Relaxed structures: HfCuZn

In HfCuZn, one Zn atom in 9 was replaced by Mg or In. All runs used one cell of 27 atoms, in which the atoms and the lattice relaxed.

HfCuZn (P31m), relaxed in r2SCAN:
{"group": "P31m", "cell": {"a": 6.748, "c": 3.562}, "sites": [["Cu", "1a", 0, 0, 0.0001], ["Cu", "2b", "1/3", "2/3", 0.5], ["Hf", "3c", 0, 0.4107, 0], ["Zn", "3c", 0, 0.7453, 0.5]]}

HfCuZn (P31m), relaxed in PBEsol:
{"group": "P31m", "cell": {"a": 6.716, "c": 3.536}, "sites": [["Cu", "1a", 0, 0, 0.0002], ["Cu", "2b", "1/3", "2/3", 0.5], ["Hf", "3c", 0, 0.4094, 0.9999], ["Zn", "3c", 0, 0.7438, 0.5]]}

HfCuZn (P31m), relaxed in r2SCAN+D3(BJ)-ATM:
{"group": "P31m", "cell": {"a": 6.726, "c": 3.549}, "sites": [["Cu", "1a", 0, 0, 0.9999], ["Cu", "2b", "1/3", "2/3", 0.5], ["Hf", "3c", 0, 0.4106, 0], ["Zn", "3c", 0, 0.7453, 0.5]]}

Mg substituting for Zn in HfCuZn (P31m), 1 in 9, relaxed in r2SCAN:
27
Lattice="3.3929 5.8739 -3.5706 3.3909 -5.8732 -3.5713 -6.7835 -0.0014 -3.5706" pbc="T T T"
Zn -0.857 -1.475 -8.95
Zn 1.706 0.005 -8.95
Mg -0.808 1.399 -8.919
Hf -1.948 -3.434 -7.175
Hf 3.948 -0.03 -7.175
Hf -2.024 3.506 -7.155
Hf 1.41 -2.443 -7.146
Cu 0.048 -0.083 -7.063
Hf -2.781 -0.036 -7.091
Hf 1.421 2.391 -7.091
Zn -5.037 0.023 -5.392
Zn -0.872 1.511 -5.419
Cu -3.392 1.98 -5.403
Cu -0.019 3.927 -5.403
Zn 2.499 4.373 -5.392
Zn 2.51 -4.348 -5.309
Cu -0.005 -3.912 -5.341
Cu -3.382 -1.962 -5.323
Cu 3.39 -1.952 -5.341
Zn -0.874 -1.515 -5.295
Zn 1.749 0 -5.295
Cu 3.39 1.948 -5.323
Hf 1.371 -2.375 -3.561
Hf -2.787 0.036 -3.585
Cu -0.028 0.049 -3.56
Hf 1.363 2.432 -3.585
Cu 0.013 -0.023 -0.09

Mg substituting for Zn in HfCuZn (P31m), 1 in 9, relaxed in PBEsol:
27
Lattice="3.3775 5.8459 -3.544 3.3748 -5.8453 -3.5455 -6.7514 -0.002 -3.544" pbc="T T T"
Zn -0.857 -1.475 -8.886
Zn 1.706 0.005 -8.886
Mg -0.807 1.399 -8.854
Hf -1.938 -3.426 -7.124
Hf 1.4 -2.425 -7.095
Hf 3.936 -0.034 -7.124
Hf -2.02 3.499 -7.105
Cu 0.049 -0.085 -7.008
Hf -2.756 -0.041 -7.037
Hf 1.414 2.366 -7.037
Zn -5.002 0.023 -5.354
Zn -0.873 1.511 -5.379
Cu -3.374 1.971 -5.372
Cu -0.019 3.908 -5.372
Zn 2.481 4.343 -5.354
Zn 2.492 -4.317 -5.271
Cu -0.005 -3.894 -5.298
Cu -3.366 -1.953 -5.278
Cu 3.375 -1.943 -5.298
Zn -0.875 -1.518 -5.252
Zn 1.752 -0.001 -5.252
Cu 3.374 1.939 -5.278
Hf -2.766 0.04 -3.559
Hf 1.348 2.415 -3.559
Hf 1.359 -2.354 -3.532
Cu -0.028 0.049 -3.532
Cu 0.013 -0.022 -0.093

Mg substituting for Zn in HfCuZn (P31m), 1 in 9, relaxed in r2SCAN+D3(BJ)-ATM:
27
Lattice="3.3822 5.8553 -3.5558 3.38 -5.8543 -3.5564 -6.7619 -0.0014 -3.5558" pbc="T T T"
Zn -0.855 -1.47 -8.913
Zn 1.701 0.005 -8.913
Mg -0.805 1.395 -8.883
Hf -1.942 -3.424 -7.144
Hf 1.405 -2.433 -7.116
Hf -2.77 -0.036 -7.063
Hf 3.936 -0.03 -7.144
Hf 1.416 2.381 -7.063
Hf -2.018 3.495 -7.126
Cu 0.047 -0.082 -7.035
Zn -5.02 0.023 -5.37
Zn -0.869 1.506 -5.396
Cu -3.381 1.973 -5.382
Cu -0.019 3.915 -5.382
Zn 2.49 4.358 -5.37
Zn 2.502 -4.333 -5.287
Cu -0.005 -3.899 -5.318
Cu -3.371 -1.957 -5.301
Cu 3.379 -1.945 -5.318
Zn -0.871 -1.509 -5.273
Zn 1.743 0 -5.273
Cu 3.38 1.941 -5.301
Hf -2.777 0.036 -3.569
Hf 1.357 2.423 -3.569
Hf 1.367 -2.367 -3.545
Cu -0.028 0.049 -3.544
Cu 0.013 -0.022 -0.09

In substituting for Zn in HfCuZn (P31m), 1 in 9, relaxed in r2SCAN:
27
Lattice="3.3908 5.8922 -3.5611 3.409 -5.9046 -3.5643 -6.7982 0.0096 -3.5611" pbc="T T T"
Zn -0.869 -1.505 -8.921
Zn 1.738 0 -8.921
In -0.846 1.466 -8.876
Hf -1.943 -3.456 -7.158
Hf 3.964 -0.045 -7.158
Hf 1.416 -2.453 -7.141
Hf -2.801 -0.06 -7.075
Hf 1.453 2.396 -7.075
Hf -2.051 3.552 -7.099
Cu 0.055 -0.095 -7.038
Zn 2.528 -4.378 -5.354
Zn -5.059 0.023 -5.366
Zn -0.875 1.516 -5.367
Cu -3.403 1.978 -5.415
Cu -0.011 3.936 -5.415
Zn 2.51 4.393 -5.366
Cu 0.011 -3.932 -5.33
Cu 3.4 -1.975 -5.33
Cu -3.39 -1.933 -5.277
Zn -0.88 -1.538 -5.305
Zn 1.772 -0.007 -5.305
Cu 3.369 1.969 -5.277
Hf 1.375 -2.382 -3.585
Hf -2.789 0.048 -3.575
Cu -0.013 0.022 -3.574
Hf 1.353 2.44 -3.575
Cu 0.011 -0.019 -0.078

In substituting for Zn in HfCuZn (P31m), 1 in 9, relaxed in PBEsol:
27
Lattice="3.3763 5.8673 -3.5304 3.3947 -5.8797 -3.5334 -6.7694 0.0097 -3.5304" pbc="T T T"
Zn -0.869 -1.505 -8.844
Zn 1.738 0 -8.844
In -0.847 1.467 -8.802
Hf -1.937 -3.45 -7.096
Hf 1.404 -2.432 -7.078
Hf 3.956 -0.048 -7.096
Hf -2.775 -0.061 -7.015
Cu 0.053 -0.092 -6.976
Hf 1.441 2.372 -7.015
Hf -2.046 3.544 -7.04
Cu -3.388 1.971 -5.369
Cu -0.013 3.919 -5.369
Zn 2.51 -4.348 -5.305
Cu 0.01 -3.916 -5.282
Cu 3.386 -1.966 -5.282
Zn -0.881 -1.541 -5.256
Zn -5.024 0.023 -5.322
Zn 1.775 -0.007 -5.256
Zn -0.878 1.521 -5.322
Zn 2.492 4.363 -5.322
Cu -3.375 -1.926 -5.232
Cu 3.355 1.96 -5.232
Hf 1.364 -2.362 -3.552
Hf -2.768 0.049 -3.543
Cu -0.014 0.024 -3.541
Hf 1.342 2.422 -3.543
Cu 0.011 -0.019 -0.081

In substituting for Zn in HfCuZn (P31m), 1 in 9, relaxed in r2SCAN+D3(BJ)-ATM:
27
Lattice="3.3813 5.8754 -3.5455 3.3991 -5.8874 -3.5484 -6.7789 0.0094 -3.5455" pbc="T T T"
Zn -0.866 -1.501 -8.881
Zn 1.732 0 -8.881
In -0.844 1.462 -8.839
Hf -1.938 -3.447 -7.125
Hf 1.411 -2.444 -7.108
Hf 3.954 -0.046 -7.125
Hf -2.045 3.542 -7.069
Hf -2.79 -0.058 -7.045
Cu 0.055 -0.095 -7.006
Hf 1.446 2.387 -7.045
Cu -3.393 1.972 -5.39
Cu -0.012 3.924 -5.39
Zn 2.52 -4.364 -5.328
Cu 0.01 -3.921 -5.305
Cu 3.391 -1.969 -5.305
Cu -3.38 -1.928 -5.256
Zn -0.878 -1.534 -5.28
Zn -5.043 0.023 -5.344
Zn 1.767 -0.006 -5.28
Zn -0.873 1.513 -5.344
Cu 3.36 1.964 -5.256
Zn 2.502 4.379 -5.344
Hf 1.37 -2.372 -3.568
Hf -2.78 0.048 -3.558
Cu -0.014 0.024 -3.557
Hf 1.349 2.431 -3.558
Cu 0.012 -0.02 -0.079
